Relaxed structures: Ag2GaSnSe4

In Ag2GaSnSe4, one Ag atom in 10 (site 1 of 2) was replaced by Li or Mn. All runs used one cell of 40 atoms, in which the atoms and the lattice relaxed.

Ag2GaSnSe4 (I-4), relaxed in r2SCAN:
{"group": "I-4", "cell": {"a": 6.084, "c": 11.873}, "sites": [["Ag", "2a", 0, 0, 0], ["Ag", "2d", 0, 0.5, 0.75], ["Ga", "2b", 0, 0, 0.5], ["Se", "8g", 0.2269, 0.7606, 0.6157], ["Sn", "2c", 0, 0.5, 0.25]]}

Ag2GaSnSe4 (I-4), relaxed in PBEsol:
{"group": "I-4", "cell": {"a": 5.995, "c": 11.879}, "sites": [["Ag", "2a", 0, 0, 0], ["Ag", "2d", 0, 0.5, 0.75], ["Ga", "2b", 0, 0, 0.5], ["Se", "8g", 0.2277, 0.754, 0.6158], ["Sn", "2c", 0, 0.5, 0.25]]}

Ag2GaSnSe4 (I-4), relaxed in HSE06:
{"group": "I-4", "cell": {"a": 6.106, "c": 11.898}, "sites": [["Ag", "2a", 0, 0, 0], ["Ag", "2d", 0, 0.5, 0.75], ["Ga", "2b", 0, 0, 0.5], ["Se", "8g", 0.2281, 0.7635, 0.6163], ["Sn", "2c", 0, 0.5, 0.25]]}

Li substituting for Ag (site 1 of 2) in Ag2GaSnSe4 (I-4), 1 in 10, relaxed in r2SCAN:
{"group": "I-4", "cell": {"a": 13.579, "c": 11.866}, "sites": [["Ag", "2c", 0, 0.5, 0.25], ["Ag", "8g", 0.0986, 0.2979, 0.5067], ["Ag", "8g", 0.1044, 0.8032, 0.7574], ["Ga", "2b", 0, 0, 0.5], ["Ga", "8g", 0.094, 0.3005, 0.9964], ["Li", "2a", 0, 0, 0], ["Se", "8g", 0.0411, 0.6438, 0.1105], ["Se", "8g", 0.0464, 0.1588, 0.8882], ["Se", "8g", 0.0533, 0.1391, 0.3867], ["Se", "8g", 0.0613, 0.6468, 0.6275], ["Se", "8g", 0.2354, 0.2568, 0.1113], ["Sn", "2d", 0, 0.5, 0.75], ["Sn", "8g", 0.0969, 0.799, 0.2471]]}

Li substituting for Ag (site 1 of 2) in Ag2GaSnSe4 (I-4), 1 in 10, relaxed in PBEsol:
{"group": "I-4", "cell": {"a": 13.406, "c": 11.833}, "sites": [["Ag", "2c", 0, 0.5, 0.25], ["Ag", "8g", 0.0961, 0.8027, 0.7542], ["Ag", "8g", 0.0996, 0.2994, 0.5018], ["Ga", "2b", 0, 0, 0.5], ["Ga", "8g", 0.1012, 0.3006, 0.9993], ["Li", "2a", 0, 0, 0], ["Se", "8g", 0.0397, 0.6455, 0.1133], ["Se", "8g", 0.0502, 0.1573, 0.8881], ["Se", "8g", 0.0539, 0.14, 0.3841], ["Se", "8g", 0.0601, 0.6542, 0.6186], ["Se", "8g", 0.2403, 0.2473, 0.1171], ["Sn", "2d", 0, 0.5, 0.75], ["Sn", "8g", 0.0986, 0.7984, 0.2491]]}

Li substituting for Ag (site 1 of 2) in Ag2GaSnSe4 (I-4), 1 in 10, relaxed in HSE06:
{"group": "I-4", "cell": {"a": 13.634, "c": 11.88}, "sites": [["Ag", "2c", 0, 0.5, 0.25], ["Ag", "8g", 0.0999, 0.2974, 0.5056], ["Ag", "8g", 0.1048, 0.8033, 0.7579], ["Ga", "2b", 0, 0, 0.5], ["Ga", "8g", 0.0932, 0.3008, 0.9961], ["Li", "2a", 0, 0, 0], ["Se", "8g", 0.0411, 0.6444, 0.1111], ["Se", "8g", 0.0468, 0.159, 0.8881], ["Se", "8g", 0.0518, 0.1389, 0.386], ["Se", "8g", 0.0605, 0.6447, 0.6283], ["Se", "8g", 0.2346, 0.2587, 0.1113], ["Sn", "2d", 0, 0.5, 0.75], ["Sn", "8g", 0.0969, 0.7991, 0.2467]]}

Mn substituting for Ag (site 1 of 2) in Ag2GaSnSe4 (I-4), 1 in 10, spin-polarized, relaxed in r2SCAN:
{"group": "I-4", "cell": {"a": 13.479, "c": 12.051}, "sites": [["Ag", "2c", 0, 0.5, 0.25], ["Ag", "8g", 0.0903, 0.3059, 0.5005], ["Ag", "8g", 0.1212, 0.8015, 0.7493], ["Ga", "2b", 0, 0, 0.5], ["Ga", "8g", 0.087, 0.2925, 0.9976], ["Mn", "2a", 0, 0, 0], ["Se", "8g", 0.0276, 0.1541, 0.8878], ["Se", "8g", 0.0404, 0.6502, 0.1201], ["Se", "8g", 0.047, 0.1424, 0.3865], ["Se", "8g", 0.068, 0.6424, 0.6264], ["Se", "8g", 0.2368, 0.2535, 0.0955], ["Sn", "2d", 0, 0.5, 0.75], ["Sn", "8g", 0.1089, 0.8046, 0.2518]]}

Mn substituting for Ag (site 1 of 2) in Ag2GaSnSe4 (I-4), 1 in 10, spin-polarized, relaxed in PBEsol:
{"group": "I-4", "cell": {"a": 13.27, "c": 12.019}, "sites": [["Ag", "2c", 0, 0.5, 0.25], ["Ag", "8g", 0.0903, 0.3063, 0.5007], ["Ag", "8g", 0.1175, 0.8016, 0.7495], ["Ga", "2b", 0, 0, 0.5], ["Ga", "8g", 0.0887, 0.2924, 0.9988], ["Mn", "2a", 0, 0, 0], ["Se", "8g", 0.0256, 0.1502, 0.8907], ["Se", "8g", 0.042, 0.6496, 0.1211], ["Se", "8g", 0.0491, 0.1442, 0.3858], ["Se", "8g", 0.0668, 0.6465, 0.6245], ["Se", "8g", 0.2397, 0.2502, 0.0988], ["Sn", "2d", 0, 0.5, 0.75], ["Sn", "8g", 0.1097, 0.8071, 0.2504]]}

Mn substituting for Ag (site 1 of 2) in Ag2GaSnSe4 (I-4), 1 in 10, spin-polarized, relaxed in HSE06:
{"group": "I-4", "cell": {"a": 13.568, "c": 12.087}, "sites": [["Ag", "2c", 0, 0.5, 0.25], ["Ag", "8g", 0.0948, 0.303, 0.5028], ["Ag", "8g", 0.1158, 0.8022, 0.7522], ["Ga", "2b", 0, 0, 0.5], ["Ga", "8g", 0.0879, 0.2958, 0.9982], ["Mn", "2a", 0, 0, 0], ["Se", "8g", 0.0339, 0.1564, 0.8879], ["Se", "8g", 0.0412, 0.6482, 0.1174], ["Se", "8g", 0.05, 0.1409, 0.3881], ["Se", "8g", 0.0658, 0.6414, 0.6277], ["Se", "8g", 0.2346, 0.2562, 0.1009], ["Sn", "2d", 0, 0.5, 0.75], ["Sn", "8g", 0.1029, 0.8021, 0.2524]]}
